ScCoO3 (R-3c)

This crystal was derived from LaCoO3 (R-3c) by replacing La by Sc.

How was it computed?
Structure relaxed by PBEsol in the program GPAW. Relaxed separately: the machine-learned potential PET-OMat-S.

Computing times, on virtual CPUs of a shared server
Method | k-points | One run
PBEsol (GPAW) | 7×7×7 | 2 min on 8 CPUs
PET-OMat-S | n/a | under 1 s on 1 CPU
One run is the wall time to compute the 10-atom cell from scratch, at fixed geometry with those k-points, plus any analysis of its bands, orbitals and charges, which differs between methods.

A machine-learned potential finds that this structure, once disturbed, distorts and gains at least 33 meV per atom. The properties listed below are for a state with no moment on Co.

Where are the atoms?
The crystal is trigonal (R-3c). Its primitive cell in extended XYZ format, in Å:
10
Lattice="2.598 1.5 3.9542 -2.598 1.5 3.9542 0 -2.9999 3.9542" pbc="T T T"
O -0.578 -1.5 4.943
O 1.588 0.249 4.943
O -1.01 1.251 4.943
O 0.578 1.5 6.92
O -1.588 -0.249 6.92
O 1.01 -1.251 6.92
Co 0 0 0
Co 0 0 5.931
Sc 0 0 2.966
Sc 0 0 8.897

Sc has 3 O at 2.02 Å; Co has 6 O at 1.89 Å.

What does the calculation predict?
Method | Band gap (eV) | Formation energy (eV/atom) | Volume per atom (Å³)
PBEsol | 0.36 | −2.217 | 9.25
PET-OMat-S | n/a | n/a | 9.66

In PBEsol the gap is nearly direct; the valence edge is mainly Co d and O p; the conduction edge is mainly Co d.

What is known of its stability?
At 0 K, PET-OMat-S finds it unstable, with imaginary vibration at the zone centre (down to 198i cm⁻¹).